Monoclinic Bi4Sb4S6Te5Se from first principles

Bi4Sb4S6Te5Se was built from Bi2Sb2S3Se3 (R3m; itself made from Bi2Sb2Se3Te3 by substitution) by replacing 83.3% of the Se by Te in an ordered pattern.

Method
We optimised the atoms and lattice with plane-wave PBE+D3(BJ) in VASP, keeping the symmetry. We then ran the hybrid HSE06@PBE (GPAW) on the result.

Computing times, on virtual CPUs of a shared server
Method | k-points | One run
PBE+D3(BJ) (VASP) | 5×3×1 | not given
HSE06@PBE (GPAW) | 3×2×1 | 2.7 min on 6 CPUs
One run is the wall time to compute the 20-atom cell from scratch, at fixed geometry with those k-points, plus any analysis of its bands, orbitals and charges, which differs between methods.

Spin-orbit coupling is left out of the properties listed below, though the crystal holds Bi and Te. The formation energy's elemental references include the S8 molecule.

Structure
The crystal is monoclinic (Pm). Its primitive cell in fractional coordinates:
a, b, c = 4.114, 7.132, 19.204 Å; α, β, γ = 97.16°, 90°, 90°
S 0 0.6049 0.8124
S 0.5 0.1032 0.812
S 0.5 0.889 0.1748
S 0.0001 0.3968 0.1749
S 0.5 0.3936 0.6863
S 0 0.8962 0.6859
Te 0 0.0014 0.0001
Te 0.5 0.4996 0.9997
Te 0 0.5035 0.5136
Te 0.5 0.003 0.5118
Te 0 0.0997 0.3011
Se 0.5 0.6036 0.3134
Sb 0.5 0.2043 0.1053
Sb 0 0.7005 0.1062
Sb 0.9999 0.2045 0.6189
Sb 0.5 0.7055 0.6182
Bi 0.5 0.3035 0.3977
Bi 0 0.7955 0.3983
Bi 0 0.2951 0.8851
Bi 0.5 0.7967 0.8844

Stability
At 0 K, the machine-learned potential SevenNet-0+D3(BJ) finds no imaginary vibration in a supercell of 40 atoms. Its PBE+D3(BJ) energy of mixing from Bi2Sb2S3Se3 and Bi2Sb2S3Te3 in the Cm structure is +6 meV/atom.

Properties
Property | Method and value
Band gap (eV) | PBE+D3(BJ) gives 0.55, HSE06@PBE gives 0.93
Formation energy (eV/atom) | PBE+D3(BJ) gives −0.248
Volume per atom (Å³) | PBE+D3(BJ) gives 27.95

In PBE+D3(BJ) the gap is direct in this ordered cell; the conduction edge is mainly Sb p, Bi p and Te s.